Crystal record: Cu6InSn (P-3m1)

This crystal was modelled from Cu3Sn (P63/mmc) by making a 2 + 2 superlattice of Sn and In (0001) planes.

How was it computed?
Structure relaxed by r2SCAN in the program VASP. Relaxed separately: the machine-learned potential SevenNet-0.

Computing times, on virtual CPUs of a shared Intel Xeon server
Method | k-points | One run
r2SCAN (VASP) | 6×6×4 | not given
r2SCAN (GPAW) | 6×6×4 | 4.4 min on 8 CPUs
SCAN+rVV10 (VASP) | 6×6×4 | not given
SevenNet-0 | n/a | under 1 s on 1 CPU
One run is the wall time to compute the 16-atom cell from scratch, at fixed geometry with those k-points, plus any analysis of its bands, orbitals and charges, which differs between methods.

The density of states is a broadened average over interpolated bands, and can be 20% or more from the value at the Fermi level itself.

Where are the atoms?
data_Cu6InSn
_symmetry_space_group_name_H-M 'P-3m1'
_symmetry_Int_Tables_number 164
_cell_length_a 5.496
_cell_length_b 5.496
_cell_length_c 8.555
_cell_angle_alpha 90
_cell_angle_beta 90
_cell_angle_gamma 120
loop_
_atom_site_label
_atom_site_fract_x
_atom_site_fract_y
_atom_site_fract_z
Cu1 0.1549 0.3099 0.125
Cu2 0.3124 0.1562 0.3751
In1 0.6667 0.3333 0.1224
Sn1 0.3333 0.6667 0.3719

What is known of its stability?
At 0 K, SevenNet-0 finds no imaginary vibration in a supercell of 64 atoms.

What does the calculation predict?
Method | Formation energy (eV/atom) | Volume per atom (Å³) | Bulk modulus (GPa) | Density of states within 0.4 eV of E_F (states/eV per atom)
r2SCAN | 0.002 | 13.99 | n/a | 0.28
SevenNet-0 | −0.003 | 14.37 | 108 | n/a

It has no band gap in r2SCAN.